Crystal record: MnVSe3 (P21/m)

The starting structure is a calculated one from the Alexandria database (agm005723689).

Structure relaxed by r2SCAN+rVV10 in our DFT code. Also run on that structure: the hybrid HSE06 (our DFT code) and TM (VASP). Relaxed separately: rVV10 (our DFT code).

Computing times, on virtual CPUs of a shared AMD EPYC server
Method | k-points | One run
r2SCAN+rVV10 (our DFT code) | 5×9×4 | 3 min on 2 CPUs
r2SCAN+rVV10 (VASP) | 5×9×4 | not given
rVV10 (our DFT code) | 5×9×4 | 1.9 min on 2 CPUs
TM (VASP) | 5×9×4 | not given
r2SCAN (our DFT code) | 5×9×4 | 2.1 min on 2 CPUs
HSE12s (our DFT code) | 3×5×2 | 3.4 min on 2 CPUs
HSE06 (our DFT code) | 5×9×4 | 3.6 min on 12 CPUs
PBEsol+DMFT (w2dynamics) | 10×6×4 | not given
One run is the wall time to compute the 10-atom cell from scratch, at fixed geometry with those k-points, plus any analysis of its bands, orbitals and charges, which differs between methods. DMFT's k-points and times are for primitive cells, which can have fewer atoms, and one run covers its bands and all the iterations of its loop.

The formation energy's elemental references include antiferromagnetic fcc Mn. HSE06 tends to make a metal's bands too wide and its moments too large, so a GGA is often nearer to measurement. TM is Tao and Mo's meta-GGA, which comes from an expansion of the density matrix. TM typically makes a semiconductor's gap 1.0 eV too narrow. The density of states is a broadened average over interpolated bands, and can be 20% or more from the value at the Fermi level itself. Bulk MnVSe3 was computed with one antiparallel order, which can lower its symmetry. At its relaxed geometry under rVV10, the parallel order ends about 105 meV per magnetic atom higher, and no other order was tried. That test may not hold for r2SCAN+rVV10, which finds much larger moments.

Property | r2SCAN+rVV10 | HSE06 | rVV10 | TM
Band gap (eV) | 0.03 | 0.00 | 0.00 | 0.00
Formation energy (eV/atom) | −0.847 | n/a | −0.542 | n/a
Volume per atom (Å³) | 20.29 | n/a | 20.24 | n/a
Density of states at E_F (states/eV per atom) | n/a | 0.09 | 0.56 | 0.39
Highest phonon at Γ (cm⁻¹) | n/a | n/a | 300 | n/a

Dynamical mean-field theory (PBEsol+DMFT in w2dynamics; U = 6 eV and J = 0.76 eV on Mn d; U = 4.9 eV and J = 0.64 eV on V d; a static U of 3 eV on Se p) describes the paramagnet at 600 K. Such results depend on U and J, and some true Mott insulators stay metals. The paramagnet is a bad metal, in which d electrons of Mn scatter too strongly to form quasiparticles, so it has no mass enhancement. It has unscreened d moments of up to 3.8 μB.

At 0 K, rVV10 finds no imaginary vibration at the zone centre.

data_MnVSe3
_symmetry_space_group_name_H-M 'P21/m'
_symmetry_Int_Tables_number 11
_cell_length_a 6.747
_cell_length_b 3.49
_cell_length_c 9.091
_cell_angle_alpha 90
_cell_angle_beta 108.55
_cell_angle_gamma 90
loop_
_atom_site_label
_atom_site_fract_x
_atom_site_fract_y
_atom_site_fract_z
V1 0.1445 0.25 0.6507
Mn1 0.6948 0.75 0.0089
Se1 0.9463 0.25 0.1645
Se2 0.2383 0.75 0.4916
Se3 0.4592 0.75 0.1847